Relaxed structures: Ti2AgCu3

In Ti2AgCu3, one Ag atom in 9 was replaced by Zn or Pd. All runs used one cell of 54 atoms, in which the atoms and the lattice relaxed.

Ti2AgCu3 (P3m1), relaxed in PBEsol:
{"group": "P3m1", "cell": {"a": 2.694, "c": 13.308}, "sites": [["Ag", "1a", 0, 0, 0.5949], ["Cu", "1a", 0, 0, 0.2438], ["Cu", "1a", 0, 0, 0.9112], ["Cu", "1b", "1/3", "2/3", 0.7628], ["Ti", "1b", "1/3", "2/3", 0.0761], ["Ti", "1b", "1/3", "2/3", 0.4112]]}

Zn substituting for Ag in Ti2AgCu3 (P3m1), 1 in 9, relaxed in PBEsol:
{"group": "R3m", "cell": {"a": 8.05, "c": 39.996}, "sites": [["Ag", "3a", 0, 0, 0.1355], ["Ag", "3a", 0, 0, 0.4684], ["Ag", "18c", 0.0003, 0.3305, 0.8017], ["Cu", "3a", 0, 0, 0.0301], ["Cu", "3a", 0, 0, 0.2523], ["Cu", "3a", 0, 0, 0.3629], ["Cu", "3a", 0, 0, 0.5853], ["Cu", "3a", 0, 0, 0.696], ["Cu", "3a", 0, 0, 0.9186], ["Cu", "9b", 0.2188, 0.1094, 0.7462], ["Cu", "9b", 0.2216, 0.1108, 0.0792], ["Cu", "9b", 0.2222, 0.4444, 0.0793], ["Cu", "18c", 0.0001, 0.3345, 0.0298], ["Cu", "18c", 0.0034, 0.3345, 0.5852], ["Ti", "9b", 0.2172, 0.1086, 0.8616], ["Ti", "9b", 0.2213, 0.1107, 0.9754], ["Ti", "9b", 0.2214, 0.1107, 0.1968], ["Ti", "9b", 0.2215, 0.443, 0.9744], ["Ti", "9b", 0.2219, 0.1109, 0.5296], ["Ti", "9b", 0.2219, 0.4438, 0.3077], ["Zn", "3a", 0, 0, 0.7998]]}

Pd substituting for Ag in Ti2AgCu3 (P3m1), 1 in 9, relaxed in PBEsol:
{"group": "R3m", "cell": {"a": 8.089, "c": 39.761}, "sites": [["Ag", "3a", 0, 0, 0.1348], ["Ag", "3a", 0, 0, 0.469], ["Ag", "18c", 0.0004, 0.3336, 0.468], ["Cu", "3a", 0, 0, 0.0299], ["Cu", "3a", 0, 0, 0.2517], ["Cu", "3a", 0, 0, 0.3627], ["Cu", "3a", 0, 0, 0.5853], ["Cu", "3a", 0, 0, 0.6959], ["Cu", "3a", 0, 0, 0.9185], ["Cu", "9b", 0.216, 0.108, 0.7465], ["Cu", "9b", 0.221, 0.1105, 0.4124], ["Cu", "9b", 0.2219, 0.4439, 0.7456], ["Cu", "18c", 0.0024, 0.3339, 0.3631], ["Cu", "18c", 0.0028, 0.336, 0.5852], ["Pd", "3a", 0, 0, 0.8058], ["Ti", "9b", 0.2215, 0.1108, 0.862], ["Ti", "9b", 0.2215, 0.443, 0.1967], ["Ti", "9b", 0.2217, 0.4433, 0.8626], ["Ti", "9b", 0.2218, 0.4435, 0.3074], ["Ti", "9b", 0.2219, 0.4439, 0.9745], ["Ti", "9b", 0.222, 0.111, 0.9752]]}

Pd substituting for Ag in Ti2AgCu3 (P3m1), 1 in 9, relaxed in r2SCAN (second run):
{"group": "R3m", "cell": {"a": 8.183, "c": 39.878}, "sites": [["Ag", "3a", 0, 0, 0.1352], ["Ag", "3a", 0, 0, 0.4703], ["Ag", "18c", 0.0002, 0.3335, 0.4674], ["Cu", "3a", 0, 0, 0.0296], ["Cu", "3a", 0, 0, 0.2521], ["Cu", "3a", 0, 0, 0.3621], ["Cu", "3a", 0, 0, 0.5855], ["Cu", "3a", 0, 0, 0.6947], ["Cu", "3a", 0, 0, 0.9189], ["Cu", "9b", 0.2132, 0.1066, 0.7462], ["Cu", "9b", 0.2181, 0.109, 0.4121], ["Cu", "9b", 0.2216, 0.1108, 0.0785], ["Cu", "18c", 0.0039, 0.3336, 0.3635], ["Cu", "18c", 0.0066, 0.3396, 0.5853], ["Pd", "3a", 0, 0, 0.8065], ["Ti", "9b", 0.2176, 0.4351, 0.3066], ["Ti", "9b", 0.2177, 0.4355, 0.9747], ["Ti", "9b", 0.2182, 0.4364, 0.6428], ["Ti", "9b", 0.2184, 0.4369, 0.1976], ["Ti", "9b", 0.2191, 0.4382, 0.8627], ["Ti", "9b", 0.221, 0.442, 0.5283]]}
